Relaxed structures: MgCd2S2Te

Biaxial strain was applied to MgCd2S2Te in the (0001) plane. Positive strain is tensile. Indices refer to the conventional cell of the ordered crystal (P3m1). The atoms and the rest of the lattice relaxed, so that the only stress is the imposed one.

MgCd2S2Te (P3m1), +1.5% biaxial strain in the (0001) plane, relaxed in HSE06 (our DFT code):
{"group": "P3m1", "cell": {"a": 4.329, "c": 10.43}, "sites": [["Cd", "1a", 0, 0, 0.979], ["Cd", "1c", "2/3", "1/3", 0.6647], ["Mg", "1b", "1/3", "2/3", 0.3605], ["S", "1a", 0, 0, 0.7349], ["S", "1c", "2/3", "1/3", 0.4188], ["Te", "1b", "1/3", "2/3", 0.0921]]}

MgCd2S2Te (P3m1), +1.5% biaxial strain in the (0001) plane, relaxed in PBEsol (VASP):
{"group": "P3m1", "cell": {"a": 4.301, "c": 10.317}, "sites": [["Cd", "1a", 0, 0, 0.9785], ["Cd", "1c", "2/3", "1/3", 0.6653], ["Mg", "1b", "1/3", "2/3", 0.3622], ["S", "1a", 0, 0, 0.734], ["S", "1c", "2/3", "1/3", 0.4183], ["Te", "1b", "1/3", "2/3", 0.0916]]}

MgCd2S2Te (P3m1), +1.5% biaxial strain in the (0001) plane, relaxed in r2SCAN (our DFT code):
{"group": "P3m1", "cell": {"a": 4.327, "c": 10.414}, "sites": [["Cd", "1a", 0, 0, 0.9785], ["Cd", "1c", "2/3", "1/3", 0.6652], ["Mg", "1b", "1/3", "2/3", 0.3611], ["S", "1a", 0, 0, 0.7343], ["S", "1c", "2/3", "1/3", 0.4187], ["Te", "1b", "1/3", "2/3", 0.0921]]}

MgCd2S2Te (P3m1), +1.5% biaxial strain in the (0001) plane, relaxed in LDA (GPAW):
{"group": "P3m1", "cell": {"a": 4.246, "c": 10.157}, "sites": [["Cd", "1a", 0, 0, 0.9787], ["Cd", "1c", "2/3", "1/3", 0.6661], ["Mg", "1b", "1/3", "2/3", 0.3622], ["S", "1a", 0, 0, 0.7339], ["S", "1c", "2/3", "1/3", 0.4186], ["Te", "1b", "1/3", "2/3", 0.0906]]}

MgCd2S2Te (P3m1), +3% biaxial strain in the (0001) plane, relaxed in HSE06 (our DFT code):
{"group": "P3m1", "cell": {"a": 4.393, "c": 10.314}, "sites": [["Cd", "1a", 0, 0, 0.9808], ["Cd", "1c", "2/3", "1/3", 0.6662], ["Mg", "1b", "1/3", "2/3", 0.3616], ["S", "1a", 0, 0, 0.7336], ["S", "1c", "2/3", "1/3", 0.4176], ["Te", "1b", "1/3", "2/3", 0.0902]]}

MgCd2S2Te (P3m1), +3% biaxial strain in the (0001) plane, relaxed in PBEsol (VASP):
{"group": "P3m1", "cell": {"a": 4.364, "c": 10.189}, "sites": [["Cd", "1a", 0, 0, 0.9806], ["Cd", "1c", "2/3", "1/3", 0.6669], ["Mg", "1b", "1/3", "2/3", 0.3637], ["S", "1a", 0, 0, 0.7323], ["S", "1c", "2/3", "1/3", 0.4168], ["Te", "1b", "1/3", "2/3", 0.0897]]}

MgCd2S2Te (P3m1), +3% biaxial strain in the (0001) plane, relaxed in r2SCAN (our DFT code):
{"group": "P3m1", "cell": {"a": 4.391, "c": 10.293}, "sites": [["Cd", "1a", 0, 0, 0.9804], ["Cd", "1c", "2/3", "1/3", 0.6669], ["Mg", "1b", "1/3", "2/3", 0.3624], ["S", "1a", 0, 0, 0.7328], ["S", "1c", "2/3", "1/3", 0.4175], ["Te", "1b", "1/3", "2/3", 0.09]]}

MgCd2S2Te (P3m1), +3% biaxial strain in the (0001) plane, relaxed in LDA (GPAW):
{"group": "P3m1", "cell": {"a": 4.309, "c": 10.029}, "sites": [["Cd", "1a", 0, 0, 0.9808], ["Cd", "1c", "2/3", "1/3", 0.6678], ["Mg", "1b", "1/3", "2/3", 0.3638], ["S", "1a", 0, 0, 0.7321], ["S", "1c", "2/3", "1/3", 0.417], ["Te", "1b", "1/3", "2/3", 0.0885]]}

MgCd2S2Te (P3m1), +4.5% biaxial strain in the (0001) plane, relaxed in HSE06 (our DFT code):
{"group": "P3m1", "cell": {"a": 4.457, "c": 10.202}, "sites": [["Cd", "1a", 0, 0, 0.9827], ["Cd", "1c", "2/3", "1/3", 0.6675], ["Mg", "1b", "1/3", "2/3", 0.3626], ["S", "1a", 0, 0, 0.7324], ["S", "1c", "2/3", "1/3", 0.4166], ["Te", "1b", "1/3", "2/3", 0.0882]]}

MgCd2S2Te (P3m1), +4.5% biaxial strain in the (0001) plane, relaxed in PBEsol (VASP):
{"group": "P3m1", "cell": {"a": 4.428, "c": 10.069}, "sites": [["Cd", "1a", 0, 0, 0.9826], ["Cd", "1c", "2/3", "1/3", 0.6685], ["Mg", "1b", "1/3", "2/3", 0.365], ["S", "1a", 0, 0, 0.7308], ["S", "1c", "2/3", "1/3", 0.4155], ["Te", "1b", "1/3", "2/3", 0.0876]]}

MgCd2S2Te (P3m1), +4.5% biaxial strain in the (0001) plane, relaxed in r2SCAN (our DFT code):
{"group": "P3m1", "cell": {"a": 4.455, "c": 10.177}, "sites": [["Cd", "1a", 0, 0, 0.9823], ["Cd", "1c", "2/3", "1/3", 0.6684], ["Mg", "1b", "1/3", "2/3", 0.3635], ["S", "1a", 0, 0, 0.7314], ["S", "1c", "2/3", "1/3", 0.4164], ["Te", "1b", "1/3", "2/3", 0.088]]}

MgCd2S2Te (P3m1), +4.5% biaxial strain in the (0001) plane, relaxed in LDA (GPAW):
{"group": "P3m1", "cell": {"a": 4.372, "c": 9.905}, "sites": [["Cd", "1a", 0, 0, 0.983], ["Cd", "1c", "2/3", "1/3", 0.6693], ["Mg", "1b", "1/3", "2/3", 0.3653], ["S", "1a", 0, 0, 0.7305], ["S", "1c", "2/3", "1/3", 0.4155], ["Te", "1b", "1/3", "2/3", 0.0865]]}

MgCd2S2Te (P3m1), +4.5% biaxial strain in the (0001) plane, other dimensions held, relaxed in HSE06 (our DFT code):
{"group": "P3m1", "cell": {"a": 4.457, "c": 10.549}, "sites": [["Cd", "1a", 0, 0, 0.9807], ["Cd", "1c", "2/3", "1/3", 0.6655], ["Mg", "1b", "1/3", "2/3", 0.3595], ["S", "1a", 0, 0, 0.7356], ["S", "1c", "2/3", "1/3", 0.4197], ["Te", "1b", "1/3", "2/3", 0.089]]}

MgCd2S2Te (P3m1), +4.5% biaxial strain in the (0001) plane, other dimensions held, relaxed in PBEsol (VASP):
{"group": "P3m1", "cell": {"a": 4.428, "c": 10.448}, "sites": [["Cd", "1a", 0, 0, 0.9803], ["Cd", "1c", "2/3", "1/3", 0.6662], ["Mg", "1b", "1/3", "2/3", 0.3611], ["S", "1a", 0, 0, 0.7348], ["S", "1c", "2/3", "1/3", 0.4194], ["Te", "1b", "1/3", "2/3", 0.0882]]}

MgCd2S2Te (P3m1), +4.5% biaxial strain in the (0001) plane, other dimensions held, relaxed in r2SCAN (our DFT code):
{"group": "P3m1", "cell": {"a": 4.455, "c": 10.539}, "sites": [["Cd", "1a", 0, 0, 0.9803], ["Cd", "1c", "2/3", "1/3", 0.6661], ["Mg", "1b", "1/3", "2/3", 0.3602], ["S", "1a", 0, 0, 0.7349], ["S", "1c", "2/3", "1/3", 0.4196], ["Te", "1b", "1/3", "2/3", 0.0889]]}

MgCd2S2Te (P3m1), +4.5% biaxial strain in the (0001) plane, other dimensions held, relaxed in LDA (GPAW):
{"group": "P3m1", "cell": {"a": 4.372, "c": 10.29}, "sites": [["Cd", "1a", 0, 0, 0.9804], ["Cd", "1c", "2/3", "1/3", 0.667], ["Mg", "1b", "1/3", "2/3", 0.3612], ["S", "1a", 0, 0, 0.7347], ["S", "1c", "2/3", "1/3", 0.4198], ["Te", "1b", "1/3", "2/3", 0.0869]]}
